Relaxed structures: Cd4SSe3

Hydrostatic pressure was applied to Cd4SSe3. The atoms and the lattice relaxed at each pressure.

Cd4SSe3 (Pmn21), relaxed in HSE06:
{"group": "Pmn2_1", "cell": {"a": 8.604, "b": 7.452, "c": 7.009}, "sites": [["Cd", "2a", 0, 0.1697, 0.5149], ["Cd", "2a", 0, 0.8447, 0.9997], ["Cd", "4b", 0.2437, 0.3293, 0.9991], ["S", "2a", 0, 0.1683, 0.8798], ["Se", "2a", 0, 0.8366, 0.3797], ["Se", "4b", 0.2492, 0.6677, 0.8791]]}

Cd4SSe3 (Pmn21), at 1.5 GPa, relaxed in HSE06:
{"group": "Pmn2_1", "cell": {"a": 8.526, "b": 7.384, "c": 6.948}, "sites": [["Cd", "2a", 0, 0.1699, 0.5151], ["Cd", "2a", 0, 0.8448, 0.9998], ["Cd", "4b", 0.2437, 0.3294, 0.9991], ["S", "2a", 0, 0.1684, 0.8798], ["Se", "2a", 0, 0.8366, 0.3797], ["Se", "4b", 0.2491, 0.6676, 0.879]]}

Cd4SSe3 (Pmn21), at 1.5 GPa, relaxed in PBEsol:
{"group": "Pmn2_1", "cell": {"a": 8.441, "b": 7.305, "c": 6.884}, "sites": [["Cd", "2a", 0, 0.1698, 0.5157], ["Cd", "2a", 0, 0.8453, 0], ["Cd", "4b", 0.2435, 0.3294, 0.9991], ["S", "2a", 0, 0.1687, 0.8797], ["Se", "2a", 0, 0.8364, 0.3796], ["Se", "4b", 0.2491, 0.6679, 0.8787]]}

Cd4SSe3 (Pmn21), at 1.5 GPa, relaxed in r2SCAN:
{"group": "Pmn2_1", "cell": {"a": 8.516, "b": 7.371, "c": 6.94}, "sites": [["Cd", "2a", 0, 0.1699, 0.5153], ["Cd", "2a", 0, 0.8451, 0], ["Cd", "4b", 0.2437, 0.3295, 0.9991], ["S", "2a", 0, 0.1686, 0.8798], ["Se", "2a", 0, 0.8365, 0.3797], ["Se", "4b", 0.2491, 0.6678, 0.8788]]}

Cd4SSe3 (Pmn21), at 3 GPa, relaxed in HSE06:
{"group": "Pmn2_1", "cell": {"a": 8.457, "b": 7.324, "c": 6.894}, "sites": [["Cd", "2a", 0, 0.17, 0.5154], ["Cd", "2a", 0, 0.845, 0], ["Cd", "4b", 0.2437, 0.3294, 0.999], ["S", "2a", 0, 0.1685, 0.8798], ["Se", "2a", 0, 0.8366, 0.3797], ["Se", "4b", 0.2491, 0.6677, 0.8788]]}

Cd4SSe3 (Pmn21), at 3 GPa, relaxed in PBEsol:
{"group": "Pmn2_1", "cell": {"a": 8.374, "b": 7.246, "c": 6.833}, "sites": [["Cd", "2a", 0, 0.17, 0.5159], ["Cd", "2a", 0, 0.8455, 0.0002], ["Cd", "4b", 0.2436, 0.3294, 0.9991], ["S", "2a", 0, 0.1688, 0.8796], ["Se", "2a", 0, 0.8364, 0.3796], ["Se", "4b", 0.249, 0.6679, 0.8785]]}

Cd4SSe3 (Pmn21), at 3 GPa, relaxed in r2SCAN:
{"group": "Pmn2_1", "cell": {"a": 8.447, "b": 7.311, "c": 6.889}, "sites": [["Cd", "2a", 0, 0.17, 0.5156], ["Cd", "2a", 0, 0.8453, 0.0002], ["Cd", "4b", 0.2438, 0.3296, 0.999], ["S", "2a", 0, 0.1688, 0.8798], ["Se", "2a", 0, 0.8365, 0.3797], ["Se", "4b", 0.249, 0.6679, 0.8786]]}

Cd4SSe3 (Pmn21), at 4.5 GPa, relaxed in HSE06:
{"group": "Pmn2_1", "cell": {"a": 8.394, "b": 7.269, "c": 6.846}, "sites": [["Cd", "2a", 0, 0.1701, 0.5156], ["Cd", "2a", 0, 0.8451, 0.0002], ["Cd", "4b", 0.2438, 0.3295, 0.999], ["S", "2a", 0, 0.1686, 0.8798], ["Se", "2a", 0, 0.8366, 0.3797], ["Se", "4b", 0.249, 0.6678, 0.8786]]}

Cd4SSe3 (Pmn21), at 4.5 GPa, relaxed in PBEsol:
{"group": "Pmn2_1", "cell": {"a": 8.314, "b": 7.192, "c": 6.789}, "sites": [["Cd", "2a", 0, 0.1702, 0.5162], ["Cd", "2a", 0, 0.8458, 0.0005], ["Cd", "4b", 0.2436, 0.3296, 0.9991], ["S", "2a", 0, 0.169, 0.8796], ["Se", "2a", 0, 0.8364, 0.3796], ["Se", "4b", 0.2489, 0.6681, 0.8782]]}

Cd4SSe3 (Pmn21), at 4.5 GPa, relaxed in r2SCAN:
{"group": "Pmn2_1", "cell": {"a": 8.386, "b": 7.256, "c": 6.843}, "sites": [["Cd", "2a", 0, 0.1702, 0.5158], ["Cd", "2a", 0, 0.8455, 0.0005], ["Cd", "4b", 0.2438, 0.3298, 0.999], ["S", "2a", 0, 0.169, 0.8797], ["Se", "2a", 0, 0.8365, 0.3797], ["Se", "4b", 0.2489, 0.6681, 0.8784]]}

Cd4SSe3 (Pmn21), at 6 GPa, relaxed in HSE06:
{"group": "Pmn2_1", "cell": {"a": 8.338, "b": 7.218, "c": 6.804}, "sites": [["Cd", "2a", 0, 0.1702, 0.5158], ["Cd", "2a", 0, 0.8454, 0.0004], ["Cd", "4b", 0.2438, 0.3297, 0.999], ["S", "2a", 0, 0.1689, 0.8798], ["Se", "2a", 0, 0.8366, 0.3797], ["Se", "4b", 0.2489, 0.668, 0.8784]]}

Cd4SSe3 (Pmn21), at 6 GPa, relaxed in PBEsol:
{"group": "Pmn2_1", "cell": {"a": 8.258, "b": 7.143, "c": 6.75}, "sites": [["Cd", "2a", 0, 0.1705, 0.5164], ["Cd", "2a", 0, 0.846, 0.0009], ["Cd", "4b", 0.2436, 0.3297, 0.9991], ["S", "2a", 0, 0.1691, 0.8795], ["Se", "2a", 0, 0.8365, 0.3796], ["Se", "4b", 0.2488, 0.6682, 0.878]]}

Cd4SSe3 (Pmn21), at 6 GPa, relaxed in r2SCAN:
{"group": "Pmn2_1", "cell": {"a": 8.33, "b": 7.205, "c": 6.803}, "sites": [["Cd", "2a", 0, 0.1703, 0.5161], ["Cd", "2a", 0, 0.8458, 0.0008], ["Cd", "4b", 0.2439, 0.33, 0.999], ["S", "2a", 0, 0.1693, 0.8797], ["Se", "2a", 0, 0.8364, 0.3796], ["Se", "4b", 0.2488, 0.6683, 0.8781]]}
